Relaxed structures: ScGaAl2S6

In ScGaAl2S6, one Al atom in 6 (site 2 of 2) was replaced by Zn or Pb. All runs used one cell of 30 atoms, in which the atoms and the lattice relaxed.

ScGaAl2S6 (R3), relaxed in PBE (VASP):
{"group": "R3", "cell": {"a": 6.227, "c": 16.823}, "sites": [["Al", "3a", 0, 0, 0.1505], ["Al", "3a", 0, 0, 0.3486], ["Ga", "3a", 0, 0, 0.6463], ["S", "9b", 0.002, 0.6812, 0.7498], ["S", "9b", 0.0076, 0.2988, 0.2531], ["Sc", "3a", 0, 0, 0.8459]]}

Zn substituting for Al (site 2 of 2) in ScGaAl2S6 (R3), 1 in 6, relaxed in PBE (VASP):
30
Lattice="-6.257 0 0 -3.1285 -5.4188 0 0 0 16.7575" pbc="T T T"
Ga -3.129 -1.806 0.336
S -7.148 -5.238 1.349
S -4.404 -3.571 1.349
S -7.219 -2.028 1.349
Sc 0 0 2.594
Al -6.257 -3.613 3.055
S -5.142 -5.407 4.176
S -8.368 -3.681 4.176
S -5.261 -1.75 4.176
Al -3.129 -1.806 5.326
Ga 0 0 5.956
S -4.006 -3.434 6.912
S -1.28 -1.752 6.912
S -4.1 -0.232 6.912
Sc -6.257 -3.613 8.178
Al -3.129 -1.806 8.681
S -5.346 -5.355 9.769
S -8.221 -3.53 9.769
S -5.204 -1.953 9.769
Zn 0 0 10.699
Ga -6.257 -3.613 11.598
S -7.51 -5.384 12.572
S -4.097 -3.812 12.572
S -7.165 -1.642 12.572
Sc -3.129 -1.806 13.772
Al 0 0 14.175
S -2.139 -3.563 15.389
S -5.144 -1.785 15.389
S -2.102 -0.071 15.389
Al -6.257 -3.613 16.49

Pb substituting for Al (site 2 of 2) in ScGaAl2S6 (R3), 1 in 6, relaxed in PBE (VASP):
30
Lattice="-6.2795 0 0 -3.1397 -5.4382 0 0 0 17.8248" pbc="T T T"
Ga -3.14 -1.813 0.574
S -7.175 -5.246 1.446
S -4.428 -3.591 1.446
S -7.235 -2.04 1.446
Sc 0 0 2.751
Al -6.279 -3.625 3.219
S -5.16 -5.432 4.289
S -8.404 -3.692 4.289
S -5.275 -1.753 4.289
Al -3.14 -1.813 5.474
Ga 0 0 6.123
S -4.033 -3.453 7.042
S -1.273 -1.766 7.042
S -4.114 -0.219 7.042
Sc -6.279 -3.625 8.416
Al -3.14 -1.813 8.748
S -5.686 -5.43 10.072
S -8.139 -3.237 10.072
S -5.014 -2.209 10.072
Pb 0 0 11.036
S -4.072 -3.802 13.654
S -0.951 -1.626 13.654
S -4.396 -0.011 13.654
Ga -6.279 -3.625 14.027
Sc -3.14 -1.813 15.018
Al 0 0 15.252
S -2.114 -3.606 16.509
S -5.206 -1.804 16.509
S -2.099 -0.028 16.509
Al -6.279 -3.625 17.697
